Relaxed structures: Zn4S2SeTe

A uniaxial stress strained Zn4S2SeTe along [100]. Positive strain is tensile. Indices refer to the conventional cell of the ordered crystal (Pm). The atoms and the rest of the lattice relaxed, so that the only stress is the imposed one.

Zn4S2SeTe (Pm), relaxed in r2SCAN (our DFT code):
{"group": "Pm", "cell": {"a": 6.537, "b": 3.987, "c": 6.892, "beta": 90.07}, "sites": [["S", "1a", 0.1242, 0, 0.334], ["S", "1a", 0.6257, 0, 0.6593], ["Se", "1b", 0.6238, 0.5, 0.174], ["Te", "1b", 0.1291, 0.5, 0.8335], ["Zn", "1a", 0.4862, 0, 0.3424], ["Zn", "1a", 0.9817, 0, 0.6421], ["Zn", "1b", 0.0005, 0.5, 0.191], ["Zn", "1b", 0.5288, 0.5, 0.8237]]}

Zn4S2SeTe (Pm), relaxed in PBEsol (our DFT code):
{"group": "Pm", "cell": {"a": 6.493, "b": 3.96, "c": 6.847, "beta": 90.08}, "sites": [["S", "1a", 0.1243, 0, 0.3339], ["S", "1a", 0.6254, 0, 0.6591], ["Se", "1b", 0.6236, 0.5, 0.1737], ["Te", "1b", 0.1293, 0.5, 0.8339], ["Zn", "1a", 0.4859, 0, 0.3424], ["Zn", "1a", 0.9816, 0, 0.6419], ["Zn", "1b", 0.0006, 0.5, 0.1916], ["Zn", "1b", 0.5294, 0.5, 0.8233]]}

Zn4S2SeTe (Pm), relaxed in LDA (CP2K):
{"group": "Pm", "cell": {"a": 6.446, "b": 3.926, "c": 6.787, "beta": 90.07}, "sites": [["S", "1a", 0.1246, 0, 0.3337], ["S", "1a", 0.6254, 0, 0.6592], ["Se", "1b", 0.6239, 0.5, 0.1739], ["Te", "1b", 0.1293, 0.5, 0.8338], ["Zn", "1a", 0.4858, 0, 0.3426], ["Zn", "1a", 0.9811, 0, 0.6413], ["Zn", "1b", 0.0006, 0.5, 0.1921], ["Zn", "1b", 0.5292, 0.5, 0.8234]]}

Zn4S2SeTe (Pm), -1.6% uniaxial strain along [100], relaxed in r2SCAN (our DFT code):
{"group": "Pm", "cell": {"a": 6.433, "b": 4.002, "c": 6.921, "beta": 90.07}, "sites": [["S", "1a", 0.1228, 0, 0.3338], ["S", "1a", 0.624, 0, 0.6592], ["Se", "1b", 0.6218, 0.5, 0.1738], ["Te", "1b", 0.1271, 0.5, 0.8339], ["Zn", "1a", 0.488, 0, 0.3425], ["Zn", "1a", 0.9839, 0, 0.6419], ["Zn", "1b", 0.0017, 0.5, 0.1915], ["Zn", "1b", 0.5307, 0.5, 0.8234]]}

Zn4S2SeTe (Pm), -1.6% uniaxial strain along [100], relaxed in PBEsol (our DFT code):
{"group": "Pm", "cell": {"a": 6.389, "b": 3.975, "c": 6.877, "beta": 90.08}, "sites": [["S", "1a", 0.1228, 0, 0.3336], ["S", "1a", 0.6236, 0, 0.6592], ["Se", "1b", 0.6215, 0.5, 0.1735], ["Te", "1b", 0.1272, 0.5, 0.8344], ["Zn", "1a", 0.4878, 0, 0.3426], ["Zn", "1a", 0.9838, 0, 0.6416], ["Zn", "1b", 0.0018, 0.5, 0.192], ["Zn", "1b", 0.5314, 0.5, 0.8231]]}

Zn4S2SeTe (Pm), -1.6% uniaxial strain along [100], relaxed in LDA (CP2K):
{"group": "Pm", "cell": {"a": 6.343, "b": 3.941, "c": 6.817, "beta": 90.07}, "sites": [["S", "1a", 0.1232, 0, 0.3334], ["S", "1a", 0.6235, 0, 0.6593], ["Se", "1b", 0.6219, 0.5, 0.1736], ["Te", "1b", 0.1272, 0.5, 0.8342], ["Zn", "1a", 0.4877, 0, 0.3428], ["Zn", "1a", 0.9832, 0, 0.641], ["Zn", "1b", 0.0021, 0.5, 0.1925], ["Zn", "1b", 0.5312, 0.5, 0.8231]]}

Zn4S2SeTe (Pm), -0.8% uniaxial strain along [100], relaxed in r2SCAN (our DFT code):
{"group": "Pm", "cell": {"a": 6.485, "b": 3.995, "c": 6.907, "beta": 90.07}, "sites": [["S", "1a", 0.1235, 0, 0.3339], ["S", "1a", 0.6248, 0, 0.6593], ["Se", "1b", 0.6228, 0.5, 0.1739], ["Te", "1b", 0.1281, 0.5, 0.8337], ["Zn", "1a", 0.4871, 0, 0.3425], ["Zn", "1a", 0.9828, 0, 0.642], ["Zn", "1b", 0.0011, 0.5, 0.1912], ["Zn", "1b", 0.5297, 0.5, 0.8235]]}

Zn4S2SeTe (Pm), -0.8% uniaxial strain along [100], relaxed in PBEsol (our DFT code):
{"group": "Pm", "cell": {"a": 6.441, "b": 3.967, "c": 6.862, "beta": 90.08}, "sites": [["S", "1a", 0.1236, 0, 0.3338], ["S", "1a", 0.6245, 0, 0.6592], ["Se", "1b", 0.6226, 0.5, 0.1736], ["Te", "1b", 0.1283, 0.5, 0.8342], ["Zn", "1a", 0.4868, 0, 0.3425], ["Zn", "1a", 0.9827, 0, 0.6418], ["Zn", "1b", 0.0012, 0.5, 0.1918], ["Zn", "1b", 0.5304, 0.5, 0.8232]]}

Zn4S2SeTe (Pm), -0.8% uniaxial strain along [100], relaxed in LDA (CP2K):
{"group": "Pm", "cell": {"a": 6.395, "b": 3.933, "c": 6.801, "beta": 90.07}, "sites": [["S", "1a", 0.1239, 0, 0.3336], ["S", "1a", 0.6246, 0, 0.6592], ["Se", "1b", 0.6229, 0.5, 0.1738], ["Te", "1b", 0.1283, 0.5, 0.834], ["Zn", "1a", 0.4866, 0, 0.3426], ["Zn", "1a", 0.9822, 0, 0.6412], ["Zn", "1b", 0.0012, 0.5, 0.1923], ["Zn", "1b", 0.5303, 0.5, 0.8233]]}

Zn4S2SeTe (Pm), +0.8% uniaxial strain along [100], relaxed in r2SCAN (our DFT code):
{"group": "Pm", "cell": {"a": 6.59, "b": 3.98, "c": 6.879, "beta": 90.06}, "sites": [["S", "1a", 0.1248, 0, 0.3342], ["S", "1a", 0.6265, 0, 0.6593], ["Se", "1b", 0.6247, 0.5, 0.1741], ["Te", "1b", 0.1299, 0.5, 0.8332], ["Zn", "1a", 0.4854, 0, 0.3423], ["Zn", "1a", 0.9807, 0, 0.6423], ["Zn", "1b", 0, 0.5, 0.1908], ["Zn", "1b", 0.5279, 0.5, 0.8238]]}

Zn4S2SeTe (Pm), +0.8% uniaxial strain along [100], relaxed in PBEsol (our DFT code):
{"group": "Pm", "cell": {"a": 6.545, "b": 3.953, "c": 6.833, "beta": 90.08}, "sites": [["S", "1a", 0.1249, 0, 0.3341], ["S", "1a", 0.6262, 0, 0.6591], ["Se", "1b", 0.6246, 0.5, 0.1738], ["Te", "1b", 0.1302, 0.5, 0.8337], ["Zn", "1a", 0.4851, 0, 0.3423], ["Zn", "1a", 0.9805, 0, 0.6421], ["Zn", "1b", 0, 0.5, 0.1914], ["Zn", "1b", 0.5284, 0.5, 0.8234]]}

Zn4S2SeTe (Pm), +0.8% uniaxial strain along [100], relaxed in LDA (CP2K):
{"group": "Pm", "cell": {"a": 6.498, "b": 3.919, "c": 6.773, "beta": 90.07}, "sites": [["S", "1a", 0.1253, 0, 0.3339], ["S", "1a", 0.6263, 0, 0.6591], ["Se", "1b", 0.6249, 0.5, 0.174], ["Te", "1b", 0.1302, 0.5, 0.8336], ["Zn", "1a", 0.485, 0, 0.3425], ["Zn", "1a", 0.98, 0, 0.6414], ["Zn", "1b", 0.5283, 0.5, 0.8235], ["Zn", "1b", 0, 0.5, 0.1919]]}

Zn4S2SeTe (Pm), +1.6% uniaxial strain along [100], relaxed in r2SCAN (our DFT code):
{"group": "Pm", "cell": {"a": 6.642, "b": 3.974, "c": 6.866, "beta": 90.06}, "sites": [["S", "1a", 0.1253, 0, 0.3343], ["S", "1a", 0.6272, 0, 0.6593], ["Se", "1b", 0.6255, 0.5, 0.1742], ["Te", "1b", 0.1308, 0.5, 0.833], ["Zn", "1a", 0.4848, 0, 0.3422], ["Zn", "1a", 0.9798, 0, 0.6425], ["Zn", "1b", 0.5271, 0.5, 0.8239], ["Zn", "1b", 0.9996, 0.5, 0.1906]]}

Zn4S2SeTe (Pm), +1.6% uniaxial strain along [100], relaxed in PBEsol (our DFT code):
{"group": "Pm", "cell": {"a": 6.597, "b": 3.946, "c": 6.819, "beta": 90.07}, "sites": [["S", "1a", 0.1255, 0, 0.3343], ["S", "1a", 0.627, 0, 0.659], ["Se", "1b", 0.6255, 0.5, 0.174], ["Te", "1b", 0.1311, 0.5, 0.8335], ["Zn", "1a", 0.4843, 0, 0.3422], ["Zn", "1a", 0.9795, 0, 0.6423], ["Zn", "1b", 0.5276, 0.5, 0.8236], ["Zn", "1b", 0.9995, 0.5, 0.1912]]}

Zn4S2SeTe (Pm), +1.6% uniaxial strain along [100], relaxed in LDA (CP2K):
{"group": "Pm", "cell": {"a": 6.549, "b": 3.912, "c": 6.759, "beta": 90.07}, "sites": [["S", "1a", 0.1259, 0, 0.3341], ["S", "1a", 0.627, 0, 0.6591], ["Se", "1b", 0.6258, 0.5, 0.1741], ["Te", "1b", 0.1311, 0.5, 0.8333], ["Zn", "1a", 0.4843, 0, 0.3424], ["Zn", "1a", 0.979, 0, 0.6416], ["Zn", "1b", 0.5275, 0.5, 0.8236], ["Zn", "1b", 0.9995, 0.5, 0.1918]]}

Zn4S2SeTe (Pm), +1.6% uniaxial strain along [100], other dimensions held, relaxed in r2SCAN (our DFT code):
{"group": "Pm", "cell": {"a": 6.642, "b": 3.988, "c": 6.893, "beta": 90.07}, "sites": [["S", "1a", 0.1251, 0, 0.3344], ["S", "1a", 0.627, 0, 0.6592], ["Se", "1b", 0.6252, 0.5, 0.1741], ["Te", "1b", 0.1303, 0.5, 0.8331], ["Zn", "1a", 0.4852, 0, 0.3423], ["Zn", "1a", 0.9803, 0, 0.6424], ["Zn", "1b", 0.5272, 0.5, 0.8238], ["Zn", "1b", 0.9998, 0.5, 0.1906]]}

Zn4S2SeTe (Pm), +1.6% uniaxial strain along [100], other dimensions held, relaxed in PBEsol (our DFT code):
{"group": "Pm", "cell": {"a": 6.597, "b": 3.96, "c": 6.847, "beta": 90.08}, "sites": [["S", "1a", 0.1252, 0, 0.3344], ["S", "1a", 0.6268, 0, 0.659], ["Se", "1b", 0.6251, 0.5, 0.1738], ["Te", "1b", 0.1305, 0.5, 0.8335], ["Zn", "1a", 0.4848, 0, 0.3423], ["Zn", "1a", 0.98, 0, 0.6423], ["Zn", "1b", 0.5277, 0.5, 0.8235], ["Zn", "1b", 0.9998, 0.5, 0.1912]]}

Zn4S2SeTe (Pm), +1.6% uniaxial strain along [100], other dimensions held, relaxed in LDA (CP2K):
{"group": "Pm", "cell": {"a": 6.549, "b": 3.926, "c": 6.787, "beta": 90.07}, "sites": [["S", "1a", 0.1256, 0, 0.3342], ["S", "1a", 0.6268, 0, 0.6591], ["Se", "1b", 0.6254, 0.5, 0.174], ["Te", "1b", 0.1305, 0.5, 0.8334], ["Zn", "1a", 0.4848, 0, 0.3425], ["Zn", "1a", 0.9795, 0, 0.6416], ["Zn", "1b", 0.5275, 0.5, 0.8235], ["Zn", "1b", 0.9998, 0.5, 0.1917]]}
